Relaxed structures: BaZrO3

In BaZrO3, a fraction x of the Ba atoms was replaced by Sr. Every composition used one cell of 10 atoms with 2 of these sites, and the atoms and the lattice relaxed.

BaZrO3 (I4/mcm), relaxed in AM05 (VASP):
{"group": "I4/mcm", "cell": {"a": 5.91, "c": 8.391}, "sites": [["Ba", "4b", 0, 0.5, 0.25], ["O", "4a", 0, 0, 0.25], ["O", "8h", 0.2282, 0.2718, 0.5], ["Zr", "4c", 0, 0, 0]]}

BaZrO3 (I4/mcm), relaxed in vdW-DF3-opt1 (Quantum ESPRESSO):
{"group": "I4/mcm", "cell": {"a": 5.926, "c": 8.398}, "sites": [["Ba", "4b", 0, 0.5, 0.25], ["O", "4a", 0, 0, 0.25], ["O", "8h", 0.2347, 0.2653, 0.5], ["Zr", "4c", 0, 0, 0]]}

BaSrZr2O6 (I-42m), relaxed in AM05 (VASP):
{"group": "I-42m", "cell": {"a": 5.826, "c": 8.381}, "sites": [["Ba", "2a", 0, 0, 0], ["O", "4c", 0, 0.5, 0], ["O", "8i", 0.2043, 0.2043, 0.2603], ["Sr", "2b", 0, 0, 0.5], ["Zr", "4d", 0, 0.5, 0.25]]}

BaSrZr2O6 (I-42m), relaxed in vdW-DF3-opt1 (Quantum ESPRESSO):
{"group": "I-42m", "cell": {"a": 5.826, "c": 8.399}, "sites": [["Ba", "2a", 0, 0, 0], ["O", "4c", 0, 0.5, 0], ["O", "8i", 0.2037, 0.2037, 0.262], ["Sr", "2b", 0, 0, 0.5], ["Zr", "4d", 0, 0.5, 0.25]]}

SrZrO3 (I4/mcm), unstable to distortion according to a learned potential, relaxed in vdW-DF3-opt1 (Quantum ESPRESSO):
{"group": "I4/mcm", "cell": {"a": 5.745, "c": 8.347}, "sites": [["O", "4a", 0, 0, 0.25], ["O", "8h", 0.189, 0.311, 0.5], ["Sr", "4b", 0, 0.5, 0.25], ["Zr", "4c", 0, 0, 0]]}
